Relaxed structures: Pd2AuSn

One point defect at a time was put into Pd2AuSn: Pd vacancy; Sn vacancy; Au vacancy. The perfect cell has 32 atoms. Its lattice was held, and the atoms relaxed.

Pd2AuSn (P4/mmm), relaxed in r2SCAN:
{"group": "P4/mmm", "cell": {"a": 4.17, "c": 3.87}, "sites": [["Au", "1a", 0, 0, 0], ["Pd", "2e", 0, 0.5, 0.5], ["Sn", "1c", 0.5, 0.5, 0]]}

Pd2AuSn (P4/mmm), relaxed in PBEsol:
{"group": "P4/mmm", "cell": {"a": 4.136, "c": 3.845}, "sites": [["Au", "1a", 0, 0, 0], ["Pd", "2e", 0, 0.5, 0.5], ["Sn", "1c", 0.5, 0.5, 0]]}

Pd2AuSn (P4/mmm), relaxed in r2SCAN+D3(BJ):
{"group": "P4/mmm", "cell": {"a": 4.143, "c": 3.849}, "sites": [["Au", "1a", 0, 0, 0], ["Pd", "2e", 0, 0.5, 0.5], ["Sn", "1c", 0.5, 0.5, 0]]}

A neutral Pd vacancy in Pd2AuSn (P4/mmm), 32-atom cell, relaxed in r2SCAN:
{"group": "Immm", "cell": {"a": 8.34, "b": 8.34, "c": 15.478}, "sites": [["Au", "8m", 0.2443, 0, 0.1229], ["Au", "8m", 0.2478, 0, 0.3756], ["Pd", "2b", 0, 0.5, 0.5], ["Pd", "2c", 0, 0, 0.5], ["Pd", "2d", 0, 0.5, 0], ["Pd", "4i", 0, 0, 0.2496], ["Pd", "4j", 0, 0.5, 0.2467], ["Pd", "8k", 0.25, 0.25, 0.25], ["Pd", "8n", 0.2464, 0.2502, 0], ["Sn", "8l", 0, 0.2457, 0.1229], ["Sn", "8l", 0, 0.252, 0.3751]]}

A neutral Pd vacancy in Pd2AuSn (P4/mmm), 32-atom cell, relaxed in PBEsol:
{"group": "Immm", "cell": {"a": 8.273, "b": 8.273, "c": 15.381}, "sites": [["Au", "8m", 0.2449, 0, 0.1232], ["Au", "8m", 0.2484, 0, 0.3756], ["Pd", "2b", 0, 0.5, 0.5], ["Pd", "2c", 0, 0, 0.5], ["Pd", "2d", 0, 0.5, 0], ["Pd", "4i", 0, 0, 0.2499], ["Pd", "4j", 0, 0.5, 0.2468], ["Pd", "8k", 0.25, 0.25, 0.25], ["Pd", "8n", 0.2482, 0.2506, 0], ["Sn", "8l", 0, 0.245, 0.1224], ["Sn", "8l", 0, 0.2519, 0.3748]]}

A neutral Sn vacancy in Pd2AuSn (P4/mmm), 32-atom cell, relaxed in r2SCAN:
{"group": "I4/mmm", "cell": {"a": 8.34, "c": 15.478}, "sites": [["Au", "8f", 0.25, 0.25, 0.25], ["Au", "8h", 0.238, 0.238, 0], ["Pd", "16n", 0, 0.2447, 0.3768], ["Pd", "16n", 0, 0.2558, 0.1258], ["Sn", "2b", 0, 0, 0.5], ["Sn", "4c", 0, 0.5, 0], ["Sn", "4d", 0, 0.5, 0.25], ["Sn", "4e", 0, 0, 0.2433]]}

A neutral Sn vacancy in Pd2AuSn (P4/mmm), 32-atom cell, relaxed in PBEsol:
{"group": "I4/mmm", "cell": {"a": 8.273, "c": 15.381}, "sites": [["Au", "8f", 0.25, 0.25, 0.25], ["Au", "8h", 0.2395, 0.2395, 0.5], ["Pd", "16n", 0, 0.246, 0.1237], ["Pd", "16n", 0, 0.2536, 0.3748], ["Sn", "2a", 0, 0, 0], ["Sn", "4c", 0, 0.5, 0], ["Sn", "4d", 0, 0.5, 0.25], ["Sn", "4e", 0, 0, 0.2557]]}

A neutral Au vacancy in Pd2AuSn (P4/mmm), 32-atom cell, relaxed in r2SCAN:
{"group": "I4/mmm", "cell": {"a": 8.34, "c": 15.478}, "sites": [["Au", "2b", 0, 0, 0.5], ["Au", "4c", 0, 0.5, 0], ["Au", "4d", 0, 0.5, 0.25], ["Au", "4e", 0, 0, 0.2488], ["Pd", "16n", 0, 0.2489, 0.1233], ["Pd", "16n", 0, 0.2495, 0.376], ["Sn", "8f", 0.25, 0.25, 0.25], ["Sn", "8h", 0.2409, 0.2409, 0]]}

A neutral Au vacancy in Pd2AuSn (P4/mmm), 32-atom cell, relaxed in PBEsol:
{"group": "I4/mmm", "cell": {"a": 8.273, "c": 15.381}, "sites": [["Au", "2b", 0, 0, 0.5], ["Au", "4c", 0, 0.5, 0], ["Au", "4d", 0, 0.5, 0.25], ["Au", "4e", 0, 0, 0.2497], ["Pd", "16n", 0, 0.2493, 0.1241], ["Pd", "16n", 0, 0.2497, 0.3764], ["Sn", "8f", 0.25, 0.25, 0.25], ["Sn", "8h", 0.2403, 0.2403, 0]]}

A neutral Au vacancy in Pd2AuSn (P4/mmm), 32-atom cell, relaxed in r2SCAN+D3(BJ):
{"group": "I4/mmm", "cell": {"a": 8.287, "c": 15.397}, "sites": [["Au", "2b", 0, 0, 0.5], ["Au", "4c", 0, 0.5, 0], ["Au", "4d", 0, 0.5, 0.25], ["Au", "4e", 0, 0, 0.2492], ["Pd", "16n", 0, 0.2483, 0.1232], ["Pd", "16n", 0, 0.2497, 0.3761], ["Sn", "8f", 0.25, 0.25, 0.25], ["Sn", "8h", 0.2407, 0.2407, 0]]}
